Trigonal CaGa2B2O7 from first principles

CaGa2B2O7 was built from CaAl2B2O7 (R-3c) by replacing Al by Ga.

VASP relaxed the cell in r2SCAN, with PBE PAW potentials (B, O, Ca_sv, Ga_d), a 520 eV cutoff, Gaussian smearing of 0.02 eV. That geometry also served for the hybrid HSE06 (VASP). A copy was also relaxed with PBEsol (VASP) and the machine-learned potential MACE-MPA-0.

Computing times, on virtual CPUs of a shared Intel Xeon server
Method | k-points | One run
r2SCAN (VASP) | 5×5×5 | 3.7 min on 12 CPUs
PBEsol (VASP) | 5×5×5 | 4.5 min on 4 CPUs
SCAN (VASP) | 5×5×5 | 19 min on 4 CPUs
DD-PBE0 (VASP) | 3×3×3 | 20 min on 16 CPUs
HSE06 (VASP) | 3×3×3 | 16 min on 16 CPUs
MACE-MPA-0 | n/a | under 1 s on 1 CPU
One run is the wall time to compute the 24-atom cell from scratch, at fixed geometry with those k-points, plus any analysis of its bands, orbitals and charges, which differs between methods. One run of DD-PBE0 (VASP) leaves out the run for its permittivity.

data_CaGa2B2O7
_symmetry_space_group_name_H-M 'R-3c'
_symmetry_Int_Tables_number 167
_cell_length_a 4.887
_cell_length_b 4.887
_cell_length_c 48.083
_cell_angle_alpha 90
_cell_angle_beta 90
_cell_angle_gamma 120
loop_
_atom_site_label
_atom_site_fract_x
_atom_site_fract_y
_atom_site_fract_z
B1 0 0 0.135
O1 0 0 0.25
O2 0.3747 0.064 0.1974
Ga1 0 0 0.2136
Ca1 0 0 0

Ca has 6 O at 2.37 Å; Ga has 4 O at 1.75 to 1.87 Å; B has 3 O at 1.38 Å.

At 0 K, MACE-MPA-0 finds it unstable, with imaginary vibration at the zone centre (down to 64i cm⁻¹).

Property | r2SCAN | HSE06 | PBEsol | MACE-MPA-0
Band gap (eV) | 4.57 | 5.79 | 3.99 | n/a
Formation energy (eV/atom) | −2.564 | n/a | −2.421 | −2.525
Volume per atom (Å³) | 13.81 | n/a | 13.72 | 14.18
Harmonic-mean electron mass (m_e) | 0.563 | n/a | 0.572 | n/a

In r2SCAN the gap is direct; the valence edge is mainly O p; the conduction edge is mainly O s and Ga s. The hybrid DD-PBE0 in the program VASP disagrees on the band gap, giving 7.75 eV.